Crystal record: AlGa5P2As4 (C2/m)

This crystal was derived from In3PAs2 (Immm; itself made from InAs by substitution) by replacing In by Al, then replacing 83.3% of the Al by Ga in an ordered pattern.

The geometry is from r2SCAN (our DFT code, 500 eV cutoff) under symmetry constraints. Values from the hybrid HSE06 (our DFT code) and the machine-learned potential SevenNet-l3i5 follow a separate relaxation.

Computing times, on virtual CPUs of a shared AMD EPYC server
Method | k-points | One run
r2SCAN (our DFT code) | 9×8×9 | 3.3 min on 2 CPUs
MGGAC (VASP) | 9×8×9 | not given
HSE06 (our DFT code) | 9×8×9 | 2.7 min on 16 CPUs
SevenNet-l3i5 | n/a | under 1 s on 1 CPU
One run is the wall time to compute the 12-atom cell from scratch, at fixed geometry with those k-points, plus any analysis of its bands, orbitals and charges, which differs between methods.

A machine-learned potential finds that this structure, once disturbed, distorts and gains at least 68 meV per atom. The formation energy's elemental references include orthorhombic P. HSE06 tends to make a metal's bands too wide and its moments too large, so a GGA is often nearer to measurement. The density of states is a broadened average over interpolated bands, and can be 20% or more from the value at the Fermi level itself.

Formation energy (eV/atom): r2SCAN gives −0.074, HSE06 gives −0.062, SevenNet-l3i5 gives −0.097
Volume per atom (Å³): r2SCAN gives 18.14, HSE06 gives 18.11, SevenNet-l3i5 gives 18.62
Bulk modulus (GPa): r2SCAN gives 86, SevenNet-l3i5 gives 68
Density of states within 0.4 eV of E_F (states/eV per atom): r2SCAN gives 0.44, HSE06 gives 0.39
Shear modulus (GPa): r2SCAN gives 30, SevenNet-l3i5 gives 26
Debye temperature from elasticity (K): r2SCAN gives 292, SevenNet-l3i5 gives 273

It has no band gap in r2SCAN. It has none in HSE06 either.

At 0 K, SevenNet-l3i5 finds it unstable, with imaginary vibration at the zone centre (down to 68i cm⁻¹).

data_AlGa5P2As4
_symmetry_space_group_name_H-M 'C2/m'
_symmetry_Int_Tables_number 12
_cell_length_a 6.394
_cell_length_b 11.27
_cell_length_c 6.429
_cell_angle_alpha 90
_cell_angle_beta 109.98
_cell_angle_gamma 90
loop_
_atom_site_label
_atom_site_fract_x
_atom_site_fract_y
_atom_site_fract_z
P1 0.2423 0 0.7561
As1 0.2492 0.1665 0.2488
Ga1 0 0.1569 0.5
Ga2 0 0.3453 0
Ga3 0 0.5 0.5
Al1 0 0 0